Computed properties of Ag2AlGaTe4 (P21)

Ag2AlGaTe4 was built from AgGaTe2 (P21/c) by replacing 50% of the Ga by Al in an ordered pattern.

The geometry is from HSE06 (VASP, 450 eV cutoff) under symmetry constraints. Values from r2SCAN (VASP) and the machine-learned potential PET-OMat-S follow a separate relaxation.

Computing times, on virtual CPUs of a shared Intel Xeon server
Method | k-points | One run
HSE06 (VASP) | 2×2×2 | 7.3 min on 16 CPUs
r2SCAN (VASP) | 3×3×4 | 4.5 min on 6 CPUs
r2SCAN-L (VASP) | 3×3×4 | 37 min on 2 CPUs
HSE12 (VASP) | 2×2×2 | 4.9 min on 16 CPUs
PET-OMat-S | n/a | under 1 s on 1 CPU
One run is the wall time to compute the 16-atom cell from scratch, at fixed geometry with those k-points, plus any analysis of its bands, orbitals and charges, which differs between methods. Semilocal runs correct the energies, forces and stresses of HSE06 (VASP) for a coarse k-mesh, and a single run's time leaves them out.

Spin-orbit coupling is left out of the properties listed below, though the crystal holds Te. The HSE06 k-mesh is coarse, which can put its gap about 0.05 eV off.

The crystal is monoclinic (P21). Its primitive cell in POSCAR format:
Ag2AlGaTe4
1.0
8.3975 0 -0.0112
0 8.4172 0
-3.1056 0 6.9014
Al Ga Ag Te
2 2 4 8
Direct
0.335 0.1336 0.0005
0.665 0.6336 0.4995
0.6634 0.866 0.9987
0.3366 0.366 0.5013
0.1375 0.618 0.9127
0.8583 0.3821 0.0866
0.8625 0.118 0.5873
0.1417 0.8821 0.4134
0.1607 0.1622 0.2227
0.8381 0.8384 0.7757
0.8393 0.6622 0.2773
0.1619 0.3384 0.7243
0.323 0.636 0.3184
0.6797 0.3638 0.6806
0.677 0.136 0.1816
0.3203 0.8638 0.8194

Property | Method and value
Band gap (eV) | HSE06 gives 1.57, r2SCAN gives 1.07
Formation energy (eV/atom) | HSE06 gives −0.397, r2SCAN gives −0.337, PET-OMat-S gives −0.282
Volume per atom (Å³) | HSE06 gives 30.47, r2SCAN gives 30.06, PET-OMat-S gives 31.04
Bulk modulus (GPa) | PET-OMat-S gives 32
Harmonic-mean electron mass (m_e) | r2SCAN gives 0.125

PBEsol in the program VASP disagrees on the band gap, giving 0.57 eV.

At 0 K, PET-OMat-S finds no imaginary vibration at the zone centre.